Relaxed structures: Ba2LaNbO6

Biaxial strain was applied to Ba2LaNbO6 in the (001) plane. Positive strain is tensile. The atoms and the rest of the lattice relaxed, so that the only stress is the imposed one.

Ba2LaNbO6 (C2/m), -3% biaxial strain in the (001) plane, relaxed in PBEsol (GPAW):
{"group": "C2/m", "cell": {"a": 10.142, "b": 5.866, "c": 6.201, "beta": 123.23}, "sites": [["Ba", "4i", 0.2416, 0, 0.2327], ["La", "2c", 0, 0, 0.5], ["Nb", "2b", 0, 0.5, 0], ["O", "4i", 0.2243, 0.5, 0.2983], ["O", "8j", 0.0468, 0.2625, 0.8235]]}

Ba2LaNbO6 (C2/m), -3% biaxial strain in the (001) plane, other dimensions held, relaxed in PBEsol (GPAW):
{"group": "C2/m", "cell": {"a": 10.142, "b": 5.866, "c": 6.081, "beta": 124.25}, "sites": [["Ba", "4i", 0.2456, 0, 0.2387], ["La", "2c", 0, 0, 0.5], ["Nb", "2b", 0, 0.5, 0], ["O", "4i", 0.2258, 0.5, 0.3049], ["O", "8j", 0.0468, 0.2642, 0.8223]]}
